Relaxed structures: In3GaPAs3

Biaxial strain was applied to In3GaPAs3 in the (001) plane. Positive strain is tensile. Indices refer to the conventional cell of the ordered crystal (Pmm2). The atoms and the rest of the lattice relaxed, so that the only stress is the imposed one.

In3GaPAs3 (Pmm2), relaxed in PBE+D3(BJ) (GPAW):
{"group": "Pmm2", "cell": {"a": 4.2, "b": 8.413, "c": 5.946}, "sites": [["As", "1a", 0, 0, 0.2758], ["As", "2h", 0.5, 0.2425, 0.7404], ["Ga", "1c", 0.5, 0, 0.5058], ["In", "1d", 0.5, 0.5, 0.4866], ["In", "2g", 0, 0.248, 0.0046], ["P", "1b", 0, 0.5, 0.2417]]}

In3GaPAs3 (Pmm2), -1% biaxial strain in the (001) plane, relaxed in PBEsol (VASP):
{"group": "Pmm2", "cell": {"a": 4.145, "b": 8.315, "c": 5.999}, "sites": [["As", "1a", 0, 0, 0.2775], ["As", "2h", 0.5, 0.2414, 0.7395], ["Ga", "1c", 0.5, 0, 0.506], ["In", "1d", 0.5, 0.5, 0.487], ["In", "2g", 0, 0.2474, 0.0047], ["P", "1b", 0, 0.5, 0.2411]]}

In3GaPAs3 (Pmm2), -2% biaxial strain in the (001) plane, relaxed in PBEsol (VASP):
{"group": "Pmm2", "cell": {"a": 4.104, "b": 8.231, "c": 6.06}, "sites": [["As", "1a", 0, 0, 0.2777], ["As", "2h", 0.5, 0.2415, 0.7395], ["Ga", "1c", 0.5, 0, 0.506], ["In", "1d", 0.5, 0.5, 0.487], ["In", "2g", 0, 0.2471, 0.0046], ["P", "1b", 0, 0.5, 0.241]]}

In3GaPAs3 (Pmm2), -3% biaxial strain in the (001) plane, relaxed in PBEsol (VASP):
{"group": "Pmm2", "cell": {"a": 4.062, "b": 8.147, "c": 6.121}, "sites": [["As", "1a", 0, 0, 0.2778], ["As", "2h", 0.5, 0.2415, 0.7396], ["Ga", "1c", 0.5, 0, 0.506], ["In", "1d", 0.5, 0.5, 0.487], ["In", "2g", 0, 0.2469, 0.0046], ["P", "1b", 0, 0.5, 0.2409]]}

In3GaPAs3 (Pmm2), -3% biaxial strain in the (001) plane, relaxed in PBE+D3(BJ) (GPAW):
{"group": "Pmm2", "cell": {"a": 4.074, "b": 8.16, "c": 6.133}, "sites": [["As", "1a", 0, 0, 0.276], ["As", "2h", 0.5, 0.2427, 0.7405], ["Ga", "1c", 0.5, 0, 0.5059], ["In", "1d", 0.5, 0.5, 0.4866], ["In", "2g", 0, 0.2475, 0.0044], ["P", "1b", 0, 0.5, 0.2416]]}

In3GaPAs3 (Pmm2), -3% biaxial strain in the (001) plane, other dimensions held, relaxed in PBEsol (VASP):
{"group": "Pmm2", "cell": {"a": 4.062, "b": 8.147, "c": 5.937}, "sites": [["As", "1a", 0, 0, 0.2784], ["As", "2h", 0.5, 0.2413, 0.7394], ["Ga", "1c", 0.5, 0, 0.5054], ["In", "1d", 0.5, 0.5, 0.4873], ["In", "2g", 0, 0.2468, 0.0046], ["P", "1b", 0, 0.5, 0.2409]]}
